Relaxed structures: CaN6

In CaN6, a fraction x of the Ca atoms was replaced by Mg. Every composition used one cell of 14 atoms with 2 of these sites, and the atoms and the lattice relaxed.

CaN6 (Fddd), relaxed in r2SCAN (VASP):
{"group": "Fddd", "origin": 2, "cell": {"a": 5.923, "b": 11.065, "c": 11.259}, "sites": [["Ca", "8b", 0.125, 0.125, 0.625], ["N", "16g", 0.125, 0.125, 0.2506], ["N", "32h", 0.0266, 0.3064, 0.4985]]}

CaN6 (Fddd), relaxed in WC (SIESTA):
{"group": "Fddd", "origin": 2, "cell": {"a": 5.943, "b": 11.057, "c": 11.265}, "sites": [["Ca", "8b", 0.125, 0.125, 0.625], ["N", "16g", 0.125, 0.125, 0.2514], ["N", "32h", 0.0337, 0.3069, 0.4993]]}

CaMgN12 (F222), unstable to distortion according to a learned potential, relaxed in PBEsol (VASP):
{"group": "F222", "cell": {"a": 5.764, "b": 10.627, "c": 10.915}, "sites": [["Ca", "4b", 0, 0, 0.5], ["Mg", "4d", 0.25, 0.25, 0.75], ["N", "8g", 0, 0, 0.1327], ["N", "8h", 0.25, 0.25, 0.1275], ["N", "16k", 0.0872, 0.183, 0.3697], ["N", "16k", 0.1493, 0.0761, 0.8699]]}

CaMgN12 (F222), unstable to distortion according to a learned potential, relaxed in HSE06 (VASP):
{"group": "F222", "cell": {"a": 5.77, "b": 10.704, "c": 11.142}, "sites": [["Ca", "4b", 0, 0, 0.5], ["Mg", "4d", 0.25, 0.25, 0.75], ["N", "8g", 0, 0, 0.1334], ["N", "8h", 0.25, 0.25, 0.1282], ["N", "16k", 0.0881, 0.1846, 0.3695], ["N", "16k", 0.1488, 0.0743, 0.8689]]}

CaMgN12 (F222), unstable to distortion according to a learned potential, relaxed in WC (SIESTA):
{"group": "F222", "cell": {"a": 5.818, "b": 10.721, "c": 11.01}, "sites": [["Ca", "4b", 0, 0, 0.5], ["Mg", "4d", 0.25, 0.25, 0.75], ["N", "8g", 0, 0, 0.1325], ["N", "8h", 0.25, 0.25, 0.1271], ["N", "16k", 0.0821, 0.184, 0.3702], ["N", "16k", 0.1555, 0.0748, 0.8707]]}

MgN6 (Fddd), unstable to distortion according to a learned potential, relaxed in PBEsol (VASP) (doubtful: it relaxed to a cell whose proportions differ from the given one's by over 8%):
{"group": "Fddd", "origin": 2, "cell": {"a": 6.687, "b": 9.254, "c": 15.918}, "sites": [["Mg", "8b", 0.125, 0.125, 0.625], ["N", "16g", 0.125, 0.125, 0.3083], ["N", "32h", 0.0447, 0.0123, 0.3065]]}
